Tetragonal CoZrF6 from first principles

This crystal was derived from CuZrF6 (R-3) by rearranging the Cu and Zr atoms into a pattern of space group P-3, then relaxing it anew from a structure of space group C2/m, then replacing Cu by Co.

How was it computed?
The geometry is from r2SCAN (VASP, 520 eV cutoff) under symmetry constraints. Single-point runs followed with the hybrid HSE06 (VASP). Values from PBEsol (VASP) and the machine-learned potential MACE-MPA-0 follow a separate relaxation.

Computing times, on virtual CPUs of a shared Intel Xeon server
Method | k-points | One run
r2SCAN (VASP) | 9×9×9 | not given
r2SCAN (GPAW) | 9×9×9 | 19 min on 8 CPUs
PBEsol (VASP) | 9×9×9 | not given
TASK (VASP) | 9×9×9 | not given
HSE06 (VASP) | 5×5×5 | not given
MACE-MPA-0 | n/a | under 1 s on 1 CPU
PBEsol+DMFT (w2dynamics) | 8×8×8 | not given
One run is the wall time to compute the 8-atom cell from scratch, at fixed geometry with those k-points, plus any analysis of its bands, orbitals and charges, which differs between methods. DMFT's k-points and times are for primitive cells, which can have fewer atoms, and one run covers its bands and all the iterations of its loop.

The density of states is a broadened average over interpolated bands, and can be 20% or more from the value at the Fermi level itself. Bulk CoZrF6 was computed with parallel spins. At its relaxed geometry under PBEsol, one antiparallel start ends about 20 meV per magnetic atom higher, and no other order was tried.

Where are the atoms?
The crystal is tetragonal (I4/m). Its primitive cell in POSCAR format:
CoZrF6
1.0
3.951 -4.0666 -0.0303
3.951 4.0666 -0.0303
-3.9207 0 3.9813
F Co Zr
6 1 1
Direct
0.7461 0.2539 0
0.2539 0.7461 0
0.2036 0.2036 0.9113
0.7964 0.7964 0.0887
0.2923 0.2923 0.4959
0.7077 0.7077 0.5041
0 0 0
0.5 0.5 0

What is known of its stability?
At 0 K, MACE-MPA-0 finds a vibration that is very soft or unstable.

What does the calculation predict?
Band gap (eV): r2SCAN gives 1.23, HSE06 gives 4.38, PBEsol gives 0.00
Formation energy (eV/atom): r2SCAN gives −3.353, PBEsol gives −2.947
Spin moment per atom (μB): r2SCAN gives 0.38, HSE06 gives 0.38, PBEsol gives 0.38
Volume per atom (Å³): r2SCAN gives 15.87, PBEsol gives 16.00, MACE-MPA-0 gives 16.31
Density of states at E_F (states/eV per atom): PBEsol gives 0.93

In r2SCAN the valence edge is mainly Co d; the conduction edge is mainly Co d. Dynamical mean-field theory (PBEsol+DMFT in w2dynamics; U = 8.1 eV and J = 0.88 eV on Co d; a static U of 12 eV on F p) describes the paramagnet at 600 K. Such results depend on U and J, and a gap is typically 0.6 eV off. The paramagnet is an insulator, whose states are 93% Co d just below the gap and 0% just above. It has a gap of about 3.9 eV and unscreened d moments of up to 2.9 μB.